KRb2Ag3O6 (P2/m)

This crystal was modelled from RbAgO2 (Pmmm) by replacing 33.3% of the Rb by K in an ordered pattern.

r2SCAN: meta-GGA DFT (VASP), gave the structure
HSE06: hybrid DFT (Quantum ESPRESSO), at the r2SCAN geometry
PBEsol: plane-wave DFT (VASP), relaxed for itself

Computing times, on virtual CPUs of a shared Intel Xeon server
Method | k-points | One run
r2SCAN (VASP) | 6×5×4 | not given
PBEsol (VASP) | 6×5×4 | not given
revTPSS (VASP) | 6×5×4 | not given
r2SCAN-L (VASP) | 6×5×4 | not given
HSE06 (Quantum ESPRESSO) | 3×3×2 | 12 min on 16 CPUs
DD-r2SCANH (VASP) | 3×3×2 | not given
One run is the wall time to compute the 12-atom cell from scratch, at fixed geometry with those k-points, plus any analysis of its bands, orbitals and charges, which differs between methods. One run of DD-r2SCANH (VASP) leaves out the run for its permittivity.

The HSE06 k-mesh misses a band edge, which was reached by a step of 0.29 eV along the r2SCAN bands. A review of the runs doubts the band gap from HSE06 (Quantum ESPRESSO) and DD-r2SCANH (VASP), as the step to a band edge, which was taken from another method's bands, may not hold here.

data_KRb2Ag3O6
_symmetry_space_group_name_H-M 'P2/m'
_symmetry_Int_Tables_number 10
_cell_length_a 4.803
_cell_length_b 5.972
_cell_length_c 7.096
_cell_angle_alpha 90
_cell_angle_beta 97.7
_cell_angle_gamma 90
loop_
_atom_site_label
_atom_site_fract_x
_atom_site_fract_y
_atom_site_fract_z
O1 0.5 0.2765 0
O2 0.1606 0.278 0.329
K1 0 0 0
Rb1 0.667 0 0.3298
Ag1 0.3304 0.5 0.1644
Ag2 0 0.5 0.5

At 0 K, PBEsol finds no imaginary vibration at the zone centre, though the machine-learned potential SevenNet-l3i5 finds it unstable, with imaginary vibration in a supercell of 48 atoms (down to 36i cm⁻¹).

Band gap (eV): r2SCAN gives 0.99, HSE06 gives 2.18, PBEsol gives 0.69
Formation energy (eV/atom): r2SCAN gives −0.794, PBEsol gives −0.731
Volume per atom (Å³): r2SCAN gives 16.81, PBEsol gives 16.60
Bulk modulus (GPa): r2SCAN gives 52, PBEsol gives 49

In r2SCAN the gap is indirect; the valence edge is mainly O p; the conduction edge is mainly Ag d and O p. The machine-learned potential SevenNet-l3i5 disagrees on the volume per atom, giving 18.23 Å³. The hybrid DD-r2SCANH in the program VASP disagrees on the band gap, giving 2.75 eV.